Relaxed structures from a DFT study of P on O's site in GeO2 (P3121)

They can include metastable forms and reference structures, such as a clean host or a free molecule. Learned potentials proposed many of the starting structures, and made any amorphous part.

A periodic cell (24 Ge and 48 O atoms), relaxed in DD-RSH-CAM:
72
Lattice="-4.9875 -8.6387 0 -9.9751 0 0 0 0 -11.3487" pbc="T T T"
O -6.766 -0.468 -10.868
O -1.73 -0.444 -10.85
O -9.262 -4.764 -10.834
O -4.232 -4.778 -10.846
O -13.705 -7.36 -10.05
O -8.696 -7.339 -10.07
O -6.2 -3.029 -10.062
O -11.219 -3.022 -10.048
Ge -7.694 -8.611 -9.515
Ge -10.218 -4.301 -9.489
Ge -5.198 -4.302 -9.507
Ge -7.713 -0.002 -9.513
O -6.192 -5.58 -8.951
O -3.7 -1.253 -8.96
O -11.219 -5.578 -8.942
O -8.706 -1.278 -8.949
O -11.708 -8.177 -8.19
O -6.721 -8.156 -8.175
O -9.236 -3.848 -8.159
O -4.223 -3.834 -8.173
Ge -11.114 -6.674 -7.623
Ge -6.114 -6.656 -7.613
Ge -8.608 -2.35 -7.611
Ge -3.612 -2.329 -7.625
O -9.501 -6.894 -7.09
O -4.512 -6.89 -7.052
O -6.998 -2.591 -7.076
O -2.008 -2.562 -7.066
O -11.986 -6.089 -6.263
O -7.014 -6.052 -6.28
O -9.487 -1.748 -6.263
O -4.508 -1.73 -6.284
Ge -13.595 -6.299 -5.711
Ge -8.621 -6.295 -5.74
Ge -11.096 -1.972 -5.718
Ge -6.113 -1.976 -5.737
O -9.227 -4.796 -5.173
O -4.201 -4.785 -5.157
O -6.747 -0.482 -5.188
O -1.724 -0.469 -5.16
O -13.69 -7.38 -4.378
O -8.719 -7.384 -4.414
O -11.193 -3.053 -4.386
O -6.19 -3.048 -4.397
Ge -10.203 -4.34 -3.836
Ge -5.195 -4.324 -3.835
Ge -7.711 -0.032 -3.84
Ge -2.728 -0.01 -3.842
O -11.212 -5.617 -3.297
O -6.196 -5.612 -3.313
O -8.71 -1.307 -3.283
O -3.716 -1.302 -3.305
O -11.712 -8.209 -2.51
O -6.783 -8.164 -2.483
O -9.236 -3.891 -2.484
O -4.249 -3.862 -2.475
Ge -11.138 -6.693 -1.958
Ge -6.16 -6.66 -1.952
Ge -8.63 -2.379 -1.942
Ge -3.641 -2.35 -1.943
O -9.536 -6.893 -1.383
O -4.573 -6.919 -1.364
O -7.023 -2.605 -1.391
O -2.037 -2.566 -1.383
O -12.045 -6.086 -0.635
O -7.058 -5.992 -0.647
O -9.51 -1.765 -0.601
O -4.538 -1.721 -0.621
Ge -8.644 -6.255 -0.061
Ge -3.663 -6.297 -0.05
Ge -6.139 -1.968 -0.063
Ge -1.144 -1.959 -0.045

A periodic cell (24 Ge, 47 O and 1 P atoms, charge -1), relaxed in HSE06:
72
Lattice="-4.9875 -8.6387 0 -9.9751 0 0 0 0 -11.3487" pbc="T T T"
Ge -8.576 -6.316 -11.24
O -4.21 -4.633 -10.879
O -6.742 -0.28 -10.913
O -9.319 -4.776 -10.846
O -1.688 -0.401 -10.815
O -8.879 -7.568 -10.047
O -13.725 -7.259 -9.981
O -11.285 -3.023 -10.021
O -6.04 -2.748 -9.948
Ge -12.692 -8.569 -9.501
Ge -10.259 -4.304 -9.461
Ge -5.264 -4.272 -9.487
Ge -2.702 -0.054 -9.426
P -7.018 -5.457 -8.999
O -3.696 -1.404 -8.979
O -8.701 -1.267 -9.002
O -11.236 -5.632 -8.922
O -11.708 -8.216 -8.103
O -4.176 -3.975 -8.121
O -6.741 -8.428 -7.985
O -9.4 -3.776 -8.045
Ge -11.092 -6.687 -7.55
Ge -3.6 -2.437 -7.589
Ge -8.629 -2.293 -7.597
Ge -6.17 -6.805 -7.51
O -4.485 -7.009 -7.033
O -9.452 -6.91 -7.021
O -1.987 -2.691 -6.993
O -7.013 -2.579 -7.039
O -11.967 -6.058 -6.186
O -4.483 -1.742 -6.247
O -9.474 -1.622 -6.227
O -6.904 -6.387 -5.938
Ge -3.646 -6.297 -5.699
Ge -11.092 -1.952 -5.689
Ge -6.11 -1.949 -5.695
Ge -8.592 -6.346 -5.607
O -4.244 -4.748 -5.178
O -6.698 -0.405 -5.152
O -1.765 -0.439 -5.159
O -9.15 -4.769 -5.133
O -13.703 -7.317 -4.284
O -11.139 -3.002 -4.298
O -6.239 -3.017 -4.321
O -8.858 -7.416 -4.249
Ge -12.668 -8.612 -3.778
Ge -10.137 -4.312 -3.771
Ge -5.223 -4.328 -3.802
Ge -2.752 -0.028 -3.796
O -6.247 -5.62 -3.277
O -3.714 -1.395 -3.344
O -11.176 -5.589 -3.233
O -8.695 -1.278 -3.246
O -11.671 -8.193 -2.42
O -6.726 -8.247 -2.442
O -9.126 -3.889 -2.42
O -4.235 -3.924 -2.421
Ge -11.059 -6.662 -1.859
Ge -6.128 -6.701 -1.917
Ge -3.593 -2.388 -1.925
Ge -8.548 -2.347 -1.878
O -4.495 -6.914 -1.363
O -1.95 -2.595 -1.405
O -9.446 -6.914 -1.307
O -6.911 -2.545 -1.344
O -7.013 -6.017 -0.602
O -4.417 -1.58 -0.631
O -11.978 -5.991 -0.545
O -9.443 -1.734 -0.518
Ge -3.644 -6.194 -0.016
Ge -11.094 -1.942 -0.019
Ge -6.029 -1.8 -0.027

A periodic cell (24 Ge, 47 O and 1 P atoms, charge -1), relaxed in DD-RSH-CAM:
72
Lattice="-4.9875 -8.6387 0 -9.9751 0 0 0 0 -11.3487" pbc="T T T"
Ge -8.585 -6.336 -11.248
O -4.21 -4.68 -10.852
O -6.732 -0.321 -10.881
O -9.316 -4.829 -10.815
O -1.689 -0.459 -10.784
O -8.815 -7.58 -10.066
O -11.244 -3.061 -10.059
O -13.682 -7.282 -10.014
O -5.983 -2.765 -9.982
Ge -12.671 -8.566 -9.501
Ge -10.234 -4.309 -9.462
Ge -5.242 -4.266 -9.49
Ge -2.683 -0.062 -9.425
P -6.974 -5.444 -8.998
O -8.656 -1.241 -8.974
O -11.195 -5.604 -8.888
O -3.661 -1.386 -8.948
O -4.171 -3.936 -8.151
O -11.706 -8.165 -8.134
O -9.392 -3.727 -8.088
O -6.744 -8.399 -8.004
Ge -3.61 -2.427 -7.59
Ge -8.642 -2.273 -7.6
Ge -6.192 -6.805 -7.496
Ge -11.105 -6.668 -7.549
O -4.534 -6.989 -6.998
O -9.502 -6.89 -6.981
O -2.031 -2.666 -6.963
O -7.062 -2.543 -7.002
O -4.528 -1.773 -6.282
O -9.522 -1.633 -6.269
O -12.016 -6.076 -6.222
O -6.95 -6.43 -5.955
Ge -3.659 -6.312 -5.696
Ge -11.103 -1.961 -5.692
Ge -6.121 -1.964 -5.694
Ge -8.611 -6.369 -5.602
O -9.147 -4.818 -5.097
O -4.251 -4.797 -5.146
O -6.692 -0.452 -5.115
O -1.771 -0.482 -5.133
O -6.2 -3.041 -4.353
O -8.834 -7.441 -4.268
O -13.658 -7.339 -4.314
O -11.093 -3.023 -4.337
Ge -12.644 -8.608 -3.776
Ge -10.114 -4.307 -3.771
Ge -5.209 -4.328 -3.801
Ge -2.737 -0.023 -3.798
O -3.678 -1.367 -3.314
O -11.129 -5.558 -3.195
O -6.209 -5.598 -3.245
O -8.655 -1.241 -3.207
O -6.725 -8.195 -2.479
O -11.664 -8.142 -2.451
O -4.237 -3.874 -2.453
O -9.117 -3.832 -2.457
Ge -6.137 -6.684 -1.916
Ge -11.066 -6.644 -1.858
Ge -3.601 -2.37 -1.93
Ge -8.555 -2.324 -1.876
O -1.991 -2.572 -1.38
O -9.49 -6.901 -1.273
O -4.537 -6.886 -1.334
O -6.951 -2.513 -1.31
O -4.455 -1.601 -0.663
O -12.02 -6.018 -0.577
O -7.057 -6.05 -0.63
O -9.485 -1.759 -0.548
Ge -3.653 -6.21 -0.016
Ge -11.103 -1.966 -0.021
Ge -6.032 -1.81 -0.029

A periodic cell (24 Ge, 47 O and 1 P atoms, charge +4, atomic moments summing to 0.7 μB), relaxed in r2SCAN:
72
Lattice="-4.9875 -8.6387 0 -9.9751 0 0 0 0 -11.3487" pbc="T T T"
Ge -8.497 -6.326 -11.337
O -4.383 -4.834 -10.964
O -9.053 -4.724 -10.887
O -6.799 -0.24 -10.911
O -1.719 -0.385 -10.841
O -13.846 -7.173 -10.14
Ge -5.531 -5.821 -9.964
O -11.228 -3.041 -9.965
O -8.627 -7.251 -9.841
O -6.295 -2.714 -9.776
Ge -10.191 -4.399 -9.568
Ge -12.858 -8.546 -9.543
Ge -2.731 -0.064 -9.449
O -11.228 -5.728 -9.091
O -8.928 -1.243 -9.082
O -3.831 -1.366 -8.997
P -6.155 -3.485 -8.475
O -9.159 -3.956 -8.168
O -11.91 -8.251 -8.095
O -6.673 -8.552 -8.027
O -4.728 -3.66 -7.94
Ge -8.802 -2.313 -7.716
Ge -11.172 -6.717 -7.63
Ge -3.613 -2.276 -7.525
O -6.93 -2.608 -7.309
O -9.547 -7.014 -7.034
O -2.011 -2.742 -7.005
O -4.565 -7.185 -6.837
Ge -6.24 -7.617 -6.625
O -12.037 -5.9 -6.329
O -9.465 -1.686 -6.227
O -4.436 -1.522 -6.158
O -7.073 -6.161 -6.148
Ge -8.785 -6.225 -5.661
Ge -11.105 -2.015 -5.652
Ge -13.591 -6.267 -5.624
Ge -6.052 -1.836 -5.591
O -6.893 -0.36 -5.281
O -1.697 -0.282 -5.282
O -4.332 -4.706 -5.223
O -9.294 -4.603 -5.24
O -6.36 -3.026 -4.365
O -8.882 -7.318 -4.258
O -13.702 -7.236 -4.157
O -11.254 -2.888 -4.165
Ge -10.201 -4.262 -3.75
Ge -5.272 -4.314 -3.783
Ge -12.701 -8.613 -3.725
Ge -7.767 -8.55 -3.73
O -11.17 -5.677 -3.363
O -8.704 -1.338 -3.259
O -3.708 -1.339 -3.349
O -6.332 -5.602 -3.201
O -11.498 -8.329 -2.458
O -6.611 -8.275 -2.444
O -9.176 -3.963 -2.362
O -4.264 -3.91 -2.398
Ge -10.859 -6.751 -2.004
Ge -5.929 -6.737 -1.922
Ge -3.599 -2.363 -1.891
Ge -8.569 -2.394 -1.85
O -4.235 -6.996 -1.553
O -9.189 -7.003 -1.455
O -1.952 -2.66 -1.378
O -6.922 -2.7 -1.263
O -11.661 -6.017 -0.579
O -9.409 -1.672 -0.485
O -4.424 -1.626 -0.491
O -6.694 -6.232 -0.315
Ge -13.359 -6.146 -0.26
Ge -11.072 -1.954 -0.005
Ge -6.1 -1.775 -0.033

A periodic cell (24 Ge, 47 O and 1 P atoms, charge +2, atomic moments summing to 0.6 μB), relaxed in r2SCAN:
72
Lattice="-4.9875 -8.6387 0 -9.9751 0 0 0 0 -11.3487" pbc="T T T"
O -1.763 -0.398 -10.97
O -6.788 -0.515 -10.909
O -9.203 -4.712 -10.837
O -4.104 -4.662 -10.836
O -8.882 -7.379 -10.056
O -13.809 -7.369 -9.919
O -6.256 -3.134 -9.946
O -11.206 -2.944 -9.881
Ge -7.699 -8.583 -9.557
Ge -10.278 -4.362 -9.502
Ge -7.686 -0.107 -9.482
Ge -5.157 -4.414 -9.391
O -8.854 -1.29 -8.887
O -11.284 -5.607 -8.833
O -3.678 -1.21 -8.848
Ge -5.155 -6.77 -8.603
O -6.516 -7.879 -8.433
O -11.683 -8.312 -8.108
P -7.681 -5.101 -8.108
O -8.989 -3.951 -8.094
O -4.139 -3.902 -8.045
Ge -11.143 -6.761 -7.483
Ge -3.507 -2.349 -7.525
Ge -8.557 -2.229 -7.434
O -4.296 -7.145 -7.115
O -1.824 -2.601 -7.052
O -6.871 -2.509 -7.08
O -9.484 -7.028 -6.98
O -7.392 -5.436 -6.596
O -11.942 -6.063 -6.086
O -4.336 -1.718 -6.097
O -9.393 -1.746 -5.998
Ge -3.662 -6.338 -5.675
Ge -8.759 -6.17 -5.615
Ge -6.013 -1.91 -5.628
Ge -1.132 -1.922 -5.576
O -4.397 -4.8 -5.262
O -9.52 -4.665 -5.159
O -6.716 -0.36 -5.185
O -1.763 -0.327 -5.206
O -13.848 -7.403 -4.287
O -6.286 -3.002 -4.275
O -8.647 -7.188 -4.213
O -11.403 -2.924 -4.157
Ge -7.707 -8.618 -3.764
Ge -5.252 -4.342 -3.783
Ge -7.766 -0.053 -3.79
Ge -10.41 -4.299 -3.672
O -6.305 -5.653 -3.258
O -8.777 -1.402 -3.294
O -3.806 -1.265 -3.251
O -11.448 -5.633 -3.183
O -11.735 -8.338 -2.387
O -6.679 -8.298 -2.367
O -4.183 -3.97 -2.434
O -9.296 -3.999 -2.341
Ge -11.096 -6.785 -1.896
Ge -6.093 -6.722 -1.873
Ge -8.589 -2.449 -1.891
Ge -3.586 -2.397 -1.908
O -9.384 -6.921 -1.514
O -4.409 -6.963 -1.378
O -6.924 -2.775 -1.413
O -1.939 -2.737 -1.366
O -4.428 -1.771 -0.482
O -9.384 -1.75 -0.47
O -11.822 -6.238 -0.356
O -6.894 -6.093 -0.408
Ge -8.62 -6.288 -0.067
Ge -13.537 -6.226 -0.044
Ge -6.091 -2.083 -0.027
Ge -11.069 -1.964 -0.029

A periodic cell (24 Ge, 47 O and 1 P atoms, charge +4, atomic moments summing to 0.8 μB), relaxed in r2SCAN:
72
Lattice="-4.9875 -8.6387 0 -9.9751 0 0 0 0 -11.3487" pbc="T T T"
Ge -1.182 -1.933 -11.343
O -4.119 -4.582 -10.962
O -6.83 -0.35 -10.983
O -1.737 -0.33 -10.875
P -7.496 -5.876 -10.388
O -13.656 -7.135 -9.979
O -6.345 -3.022 -10.042
O -8.322 -7.055 -9.85
O -11.545 -2.964 -9.95
Ge -5.117 -4.174 -9.59
Ge -12.702 -8.546 -9.518
Ge -2.651 -0.051 -9.414
O -6.294 -5.639 -9.185
O -8.788 -1.166 -8.925
O -3.841 -1.223 -8.908
O -11.366 -5.437 -8.751
Ge -10.938 -3.762 -8.531
O -11.574 -8.227 -8.2
O -4.212 -3.934 -8.115
O -9.256 -3.748 -8.071
O -6.592 -8.33 -8.048
Ge -3.673 -2.349 -7.554
Ge -8.47 -2.234 -7.564
Ge -6.059 -6.754 -7.525
Ge -11.091 -6.699 -7.508
O -4.362 -6.801 -7.183
O -1.881 -2.714 -7.189
O -9.389 -6.881 -7.093
O -6.811 -2.604 -7.14
O -6.915 -5.945 -6.246
O -11.903 -6.071 -6.074
O -4.345 -1.766 -6.066
O -9.36 -1.647 -6.14
Ge -8.568 -6.251 -5.666
Ge -13.591 -6.286 -5.633
Ge -10.993 -1.976 -5.629
Ge -6.061 -1.989 -5.65
O -6.805 -0.443 -5.26
O -4.292 -4.745 -5.151
O -1.779 -0.457 -5.233
O -9.167 -4.688 -5.098
O -13.914 -7.464 -4.35
O -8.714 -7.321 -4.276
O -11.338 -3.109 -4.338
O -6.32 -3.019 -4.255
Ge -7.894 -0.18 -3.902
Ge -10.346 -4.467 -3.819
Ge -2.718 -0.034 -3.777
Ge -5.274 -4.339 -3.741
O -11.405 -5.811 -3.443
O -8.949 -1.496 -3.337
O -3.808 -1.307 -3.271
O -6.362 -5.615 -3.163
O -11.85 -8.507 -2.467
O -6.665 -8.311 -2.371
O -4.237 -3.976 -2.366
O -9.522 -4.054 -2.207
Ge -11.123 -6.972 -2.146
Ge -5.985 -6.773 -1.912
Ge -8.697 -2.441 -1.878
Ge -3.647 -2.392 -1.891
O -9.499 -6.748 -1.466
O -4.3 -6.923 -1.435
O -7.033 -2.755 -1.424
O -1.971 -2.637 -1.39
O -11.761 -5.995 -0.686
Ge -9.795 -5.248 -0.497
O -4.503 -1.698 -0.506
O -9.443 -1.893 -0.376
O -6.702 -6.112 -0.319
Ge -13.453 -6.156 -0.072
Ge -6.195 -1.917 -0.102
